Relaxed structures: W3Mo2

Films of W3Mo2 with (010) faces were cut to different thicknesses. Each has the bulk's composition, and bare surfaces. Indices refer to the conventional cell of the ordered crystal (Fmmm). On the cubic axes of the simpler crystal in which Mo and W aren't told apart, (010) is of the type {110}. The in-plane lattice was held at the bulk's, and all atoms relaxed.

W3Mo2 (Fmmm), relaxed in PBEsol (VASP):
{"group": "Fmmm", "cell": {"a": 3.145, "b": 4.45, "c": 22.268}, "sites": [["Mo", "8i", 0, 0, 0.4002], ["W", "4a", 0, 0, 0], ["W", "8i", 0, 0, 0.1998]]}

The (010) surface of W3Mo2 (Fmmm), 4.4 Å film, relaxed in PBEsol (VASP):
10
Lattice="11.2447 0 0 -0.4399 3.1146 0 0 0 15.2248" pbc="T T F"
Mo 2.22 0.314 6.608
W 6.607 0.933 6.585
W -0.22 1.557 6.611
W 4.198 2.181 6.585
Mo 8.585 2.801 6.608
W 0 0 8.614
W 4.417 0.624 8.64
Mo 8.805 1.244 8.617
Mo 2 1.871 8.617
W 6.387 2.491 8.64

The (010) surface of W3Mo2 (Fmmm), 6.7 Å film, relaxed in PBEsol (VASP):
15
Lattice="11.2447 0 0 -0.4399 3.1146 0 0 0 17.4496" pbc="T T F"
Mo 2.202 0.311 6.585
W 6.616 0.935 6.572
W -0.22 1.557 6.576
W 4.188 2.18 6.572
Mo 8.603 2.804 6.585
W 0 0 8.725
W 4.407 0.623 8.725
Mo 8.822 1.246 8.725
Mo 1.983 1.868 8.725
W 6.397 2.492 8.725
Mo 2.202 0.311 10.864
W 6.616 0.935 10.877
W -0.22 1.557 10.874
W 4.188 2.18 10.877
Mo 8.603 2.804 10.864

The (010) surface of W3Mo2 (Fmmm), 8.9 Å film, relaxed in PBEsol (VASP):
20
Lattice="11.2447 0 0 -0.4399 3.1146 0 0 0 19.6744" pbc="T T F"
Mo 2.203 0.311 6.573
W 6.613 0.934 6.569
W -0.22 1.557 6.581
W 4.192 2.18 6.569
Mo 8.601 2.803 6.573
W 0 0 8.724
W 4.406 0.622 8.721
Mo 8.822 1.246 8.714
Mo 1.983 1.868 8.714
W 6.399 2.492 8.721
Mo 2.203 0.311 10.96
W 6.619 0.935 10.953
W -0.22 1.557 10.95
W 4.186 2.18 10.953
Mo 8.602 2.803 10.96
W 0 0 13.094
W 4.412 0.623 13.105
Mo 8.821 1.246 13.102
Mo 1.983 1.869 13.102
W 6.393 2.491 13.105
